Orthorhombic In4SnSiO10 from first principles

This crystal was modelled from Al2SiO5 (P-1) by relaxing it anew from a structure of space group Cmcm, then replacing 50% of the Si by Sn in an ordered pattern, then replacing Al by In.

Method
We optimised the atoms and lattice with plane-wave PBEsol in our DFT code, keeping the symmetry. We then ran the hybrid HSE06@PBE (GPAW) on the result. For comparison we relaxed it with the machine-learned potential SevenNet-0+D3(BJ).

Computing times, on virtual CPUs of a shared Intel Xeon (Granite Rapids) server
Method | k-points | One run
PBEsol (our DFT code) | 7×7×3 | 2.7 min on 1 CPU
r2SCAN (our DFT code) | 7×7×3 | 2 min on 1 CPU
HSE06@PBE (GPAW) | 4×4×2 | not given
SevenNet-0+D3(BJ) | n/a | under 1 s on 1 CPU
One run is the wall time to compute the 16-atom cell from scratch, at fixed geometry with those k-points, plus any analysis of its bands, orbitals and charges, which differs between methods.

A machine-learned potential finds that this structure, once disturbed, distorts and gains at least 11 meV per atom.

Structure
The crystal is orthorhombic (Amm2). Its primitive cell in extended XYZ format, in Å:
16
Lattice="1.9851 -5.251 0 1.9851 5.251 0 0 0 10.1351" pbc="T T T"
O 1.985 -2.135 5.878
O 1.985 2.147 3.891
O 1.985 2.147 1.176
O 1.985 -2.135 9.325
O 1.985 -4.734 6.142
O 1.985 4.62 3.74
O 1.985 2.556 7.601
O 1.985 -2.297 2.534
O 1.985 -4.734 9.061
O 1.985 4.62 1.328
In 1.985 -3.805 4.206
In 1.985 3.766 5.659
In 1.985 -3.805 0.861
In 1.985 3.766 9.543
Sn 1.985 -3.376 7.601
Si 1.985 3.395 2.534

Stability
At 0 K, PBEsol finds it unstable, with imaginary vibration at the zone centre (down to 264i cm⁻¹).

Properties
Property | PBEsol | HSE06@PBE | SevenNet-0+D3(BJ)
Band gap (eV) | 1.28 | 2.86 | n/a
Formation energy (eV/atom) | −1.773 | n/a | −1.801
Volume per atom (Å³) | 13.21 | n/a | 13.49
Harmonic-mean electron mass (m_e) | 0.224 | n/a | n/a

In PBEsol the gap is indirect; the valence edge is mainly O p; the conduction edge is mainly In s and O s.